Nb4VTl (Amm2)

This crystal was modelled from V5In (Cmmm) by replacing In by Tl, then replacing 80% of the V by Nb in an ordered pattern.

Our DFT code relaxed the cell in r2SCAN, with our DFT code's soft PAW datasets, plane waves to 500 eV, Gaussian smearing of 0.1 eV. A copy was also relaxed with the hybrid HSE06 (our DFT code), PBEsol (our DFT code) and the hybrid HISS+SOC (our DFT code).

Computing times, on virtual CPUs of a shared AMD EPYC server
Method | k-points | One run
r2SCAN (our DFT code) | 8×8×11 | 71 s on 1 CPU
r2SCAN (VASP) | 8×8×11 | not given
PBEsol (our DFT code) | 8×8×11 | 55 s on 1 CPU
r2SCAN-L (VASP) | 8×8×11 | not given
HSE06 (our DFT code) | 7×7×9 | 55 s on 6 CPUs
HISS+SOC (our DFT code) | 7×7×9 | 3.5 min on 16 CPUs
One run is the wall time to compute the 6-atom cell from scratch, at fixed geometry with those k-points, plus any analysis of its bands, orbitals and charges, which differs between methods.

HSE06 tends to make a metal's bands too wide and its moments too large, so a GGA is often nearer to measurement. HISS+SOC tends to make a metal's bands too wide and its moments too large, so a GGA is often nearer to measurement. HISS is a doubly range-separated hybrid on PBE, with exact exchange only at middle range. The density of states is a broadened average over interpolated bands, and can be 20% or more from the value at the Fermi level itself.

The crystal is orthorhombic (Amm2). Its primitive cell in extended XYZ format, in Å:
6
Lattice="2.3508 -6.7113 0 2.3508 6.7113 0 0 0 3.4107" pbc="T T T"
Nb 2.351 6.595 0
Nb 2.351 -2.374 0
Nb 2.351 2.464 0
Nb 2.351 -4.526 1.705
V 2.351 4.521 1.705
Tl 2.351 0.031 1.705

Method | Formation energy (eV/atom) | Volume per atom (Å³) | Density of states within 0.4 eV of E_F (states/eV per atom)
r2SCAN | 0.123 | 17.94 | 0.88
HSE06 | 0.081 | 17.82 | 0.60
PBEsol | 0.135 | 17.45 | 0.93
HISS+SOC | n/a | 17.73 | 0.52

It has no band gap in r2SCAN, and the states at the Fermi level are mainly Nb d and V d. It has none in HSE06 or HISS+SOC either.

At 0 K, PBEsol finds no imaginary vibration at the zone centre. In r2SCAN it is unstable against its elements.